Mn3ReAl2 (Amm2)

This crystal was modelled from Mn2Al (I4/mmm) by replacing 25% of the Mn by Re in an ordered pattern.

How was it computed?
Structure relaxed by r2SCAN in our DFT code. Also run on that structure: the hybrid HSE06 (our DFT code). Relaxed separately: PBEsol (our DFT code).

Computing times, on virtual CPUs of a shared AMD EPYC server
Method | k-points | One run
r2SCAN (our DFT code) | 10×10×10 | 96 s on 1 CPU
r2SCAN (VASP) | 10×10×10 | not given
PBEsol (our DFT code) | 10×10×10 | 56 s on 1 CPU
HSE06 (our DFT code) | 8×8×8 | 98 s on 4 CPUs
RPA@r2SCAN (VASP) | n/a | not given
PBEsol+DMFT (w2dynamics) | 10×12×12 | not given
One run is the wall time to compute the 6-atom cell from scratch, at fixed geometry with those k-points, plus any analysis of its bands, orbitals and charges, which differs between methods. The RPA's time for a cell covers about twenty starts of its program, on the primitive cell and several k-meshes, which count as one run. DMFT's k-points and times are for primitive cells, which can have fewer atoms, and one run covers its bands and all the iterations of its loop.

The properties listed below are for a state with no moment on Mn. The formation energy's elemental references include antiferromagnetic fcc Mn. HSE06 tends to make a metal's bands too wide and its moments too large, so a GGA is often nearer to measurement. The density of states is a broadened average over interpolated bands, and can be 20% or more from the value at the Fermi level itself.

Where are the atoms?
The crystal is orthorhombic (Amm2). Its primitive cell in extended XYZ format, in Å:
6
Lattice="-1.616 3.6667 0 0 0 -4.0072 -4.1411 -1.825 -2.0036" pbc="T T T"
Al -0.03 -0.013 -4.007
Al -0.855 1.812 -2.004
Re -2.662 -1.173 -4.007
Mn -3.49 0.651 -2.004
Mn -2.244 1.201 -4.007
Mn -1.425 -0.628 -2.004

What does the calculation predict?
Formation energy (eV/atom): r2SCAN gives −0.058, PBEsol gives −0.262
Volume per atom (Å³): r2SCAN gives 12.11, PBEsol gives 12.02
Bulk modulus (GPa): PBEsol gives 235
Density of states within 0.4 eV of E_F (states/eV per atom): r2SCAN gives 0.69, HSE06 gives 0.46, PBEsol gives 0.69
Shear modulus (GPa): PBEsol gives 138
Debye temperature from elasticity (K): PBEsol gives 556

It has no band gap in r2SCAN, and the states at the Fermi level are mainly Mn d. It has none in HSE06 either. The machine-learned potential MACE-MPA-0 disagrees on the shear modulus, giving 93 GPa. Dynamical mean-field theory (PBEsol+DMFT in w2dynamics; U = 6 eV and J = 0.76 eV on Mn d) describes the paramagnet at 600 K. Such results depend on U and J. The paramagnet is a Fermi liquid. It has a mass enhancement of 1.5 and no large unscreened d moment.

What is known of its stability?
At 0 K, PBEsol finds no imaginary vibration at the zone centre. Its r2SCAN energy of mixing from Mn2Al and Re2Al in the I4/mmm structure is +19 meV/atom. The RPA's numerical error is about 5 meV per atom in a crystal with a clear gap and 15 in one without, or at times three times that, so it doesn't resolve smaller differences. Its formation energies count from magnetic elements whose own energies can be 0.1 to 0.2 eV per atom off. Between two structures, the frozen 4f shell of Re can add up to 5 meV per atom for each 1% by which their volumes differ. In RPA@r2SCAN (VASP), at the r2SCAN geometry, this crystal's formation energy from the elements is −0.238 eV/atom, and its energy of mixing from Mn2Al and Re2Al in the I4/mmm structure is 7.8 meV/atom.